Orthorhombic RuCoMnNi from first principles

RuCoMnNi was modelled from FeCoPdNi (Pmmm; itself made from Ni3Fe by substitution) by replacing Fe by Ru, then replacing Pd by Mn.

How was it computed?
VASP relaxed the cell in PBE, with PBE PAW potentials (Mn_pv, Co, Ni, Ru_pv), a 500 eV cutoff, Gaussian smearing of 0.1 eV. That geometry also served for r2SCAN (Quantum ESPRESSO). A copy was also relaxed with the machine-learned potential MACE-MPA-0 and WC (Quantum ESPRESSO).

Computing times, on virtual CPUs of a shared server
Method | k-points | One run
PBE (VASP) | 10×9×9 | not given
WC (Quantum ESPRESSO) | 10×9×9 | 2.5 min on 8 CPUs
r2SCAN (Quantum ESPRESSO) | 10×9×9 | 19 min on 6 CPUs
MACE-MPA-0 | n/a | under 1 s on 1 CPU
One run is the wall time to compute the 4-atom cell from scratch, at fixed geometry with those k-points, plus any analysis of its bands, orbitals and charges, which differs between methods.

The density of states is a broadened average over interpolated bands, and can be 20% or more from the value at the Fermi level itself. The formation energy's elemental references include antiferromagnetic fcc Mn. The Fermi velocity is from interpolated bands, which at times puts it 10 to 20% too low. Bulk RuCoMnNi was computed with parallel spins. At its relaxed geometry under PBE, the lower of two antiparallel starts ends about 65 meV per magnetic atom higher, and no other order was tried.

Where are the atoms?
The crystal is orthorhombic (Pmmm). Its primitive cell in POSCAR format:
RuCoMnNi
1.0
-3.6289 0 0
0 -3.6053 0
0 0 3.5921
Ru Co Ni Mn
1 1 1 1
Direct
0 0 0
0.5 0.5 0
0.5 0 0.5
0 0.5 0.5

What does the calculation predict?
Property | PBE | MACE-MPA-0 | r2SCAN | WC
Formation energy (eV/atom) | 0.054 | 0.029 | n/a | n/a
Spin moment per atom (μB) | 0.66 | n/a | 1.65 | 0.60
Volume per atom (Å³) | 11.75 | 12.06 | n/a | 11.30
Bulk modulus (GPa) | n/a | 192 | n/a | n/a
Density of states at E_F (states/eV per atom) | 1.35 | n/a | 1.07 | 1.35
Highest phonon at Γ (cm⁻¹) | 251 | 232 | n/a | n/a
Mean Fermi velocity (10⁵ m/s) | 2.6 | n/a | 2.9 | 2.6

It has no band gap in PBE.

What is known of its stability?
At 0 K, PBE finds no imaginary vibration at the zone centre. In PBE it is unstable against its elements.